Relaxed structures: ZrSnS4

In ZrSnS4, every S atom was replaced by O, Se or Te. Each began in the structure of ZrSnS4, and the atoms and the lattice relaxed within its symmetry.

ZrSnO4 (P-4m2), unstable to distortion according to a learned potential, relaxed in PBE (GPAW):
{"group": "P-4m2", "cell": {"a": 3.6, "c": 5.428}, "sites": [["O", "2g", 0, 0.5, 0.1784], ["O", "2g", 0, 0.5, 0.6825], ["Sn", "1c", 0.5, 0.5, 0.5], ["Zr", "1a", 0, 0, 0]]}

ZrSnTe4 (P-4m2), unstable to distortion according to a learned potential, relaxed in PBE (GPAW):
{"group": "P-4m2", "cell": {"a": 5.007, "c": 7.704}, "sites": [["Sn", "1c", 0.5, 0.5, 0.5], ["Te", "2g", 0, 0.5, 0.1831], ["Te", "2g", 0, 0.5, 0.7222], ["Zr", "1a", 0, 0, 0]]}

ZrSnSe4 (P-4m2), held on the lattice of ZrSnS4, relaxed in PBE (GPAW):
{"group": "P-4m2", "cell": {"a": 4.392, "c": 6.847}, "sites": [["Se", "2g", 0, 0.5, 0.1899], ["Se", "2g", 0, 0.5, 0.7101], ["Sn", "1c", 0.5, 0.5, 0.5], ["Zr", "1a", 0, 0, 0]]}
